Relaxed structures: NbAl2

Hydrostatic pressure was applied to NbAl2. The atoms and the lattice relaxed at each pressure.

NbAl2 (I4/mmm), at 3 GPa, relaxed in PBEsol (VASP):
{"group": "I4/mmm", "cell": {"a": 3.069, "c": 10.05}, "sites": [["Al", "4e", 0, 0, 0.3284], ["Nb", "2a", 0, 0, 0]]}

NbAl2 (I4/mmm), at 6 GPa, relaxed in PBEsol (VASP):
{"group": "I4/mmm", "cell": {"a": 3.048, "c": 9.984}, "sites": [["Al", "4e", 0, 0, 0.328], ["Nb", "2a", 0, 0, 0]]}

NbAl2 (I4/mmm), at 9 GPa, relaxed in PBEsol (VASP):
{"group": "I4/mmm", "cell": {"a": 3.028, "c": 9.924}, "sites": [["Al", "4e", 0, 0, 0.3277], ["Nb", "2a", 0, 0, 0]]}
